Relaxed structures: InGaAs2

Films of InGaAs2 with (11-20) faces were cut to different thicknesses. Each has the bulk's composition, and bare surfaces. The in-plane lattice was held at the bulk's, and all atoms relaxed.

The (11-20) surface of InGaAs2 (P3m1), 4.1 Å film, relaxed in PBEsol (VASP):
8
Lattice="6.8482 0 0 0 7.1747 0 0 0 15.0737" pbc="T T F"
As 4.519 1.093 6.145
As 0.889 6.069 6.383
Ga 6.692 0.926 7.189
In 3.322 6.262 7.282
In 3.322 2.674 7.792
Ga 6.692 4.513 7.884
As 0.889 2.481 8.691
As 4.519 4.68 8.929

The (11-20) surface of InGaAs2 (P3m1), 6.2 Å film, relaxed in PBEsol (VASP):
12
Lattice="6.8482 0 0 0 7.1747 0 0 0 17.1474" pbc="T T F"
As 4.446 1.383 6.194
As 0.762 5.842 6.361
In 3.281 6.331 6.824
Ga 6.663 0.819 6.972
In 3.594 2.259 8.574
As 0.883 2.402 8.574
As 4.488 4.761 8.574
Ga 0.15 4.875 8.574
Ga 6.663 0.819 10.176
In 3.281 6.331 10.323
As 0.762 5.842 10.787
As 4.446 1.383 10.953

The (11-20) surface of InGaAs2 (P3m1), 8.3 Å film, relaxed in PBEsol (VASP):
16
Lattice="6.8482 0 0 0 7.1747 0 0 0 19.2211" pbc="T T F"
As 4.44 1.322 6.12
As 0.759 5.886 6.435
In 3.258 6.361 6.973
Ga 6.604 0.825 7.065
In 3.52 2.324 8.383
As 0.852 2.405 8.585
Ga 0.101 4.815 8.553
As 4.462 4.762 8.632
As 4.462 1.174 10.59
As 0.852 5.992 10.636
Ga 0.101 1.228 10.668
In 3.52 5.911 10.838
In 3.258 2.773 12.248
Ga 6.604 4.412 12.156
As 0.759 2.298 12.786
As 4.44 4.91 13.101
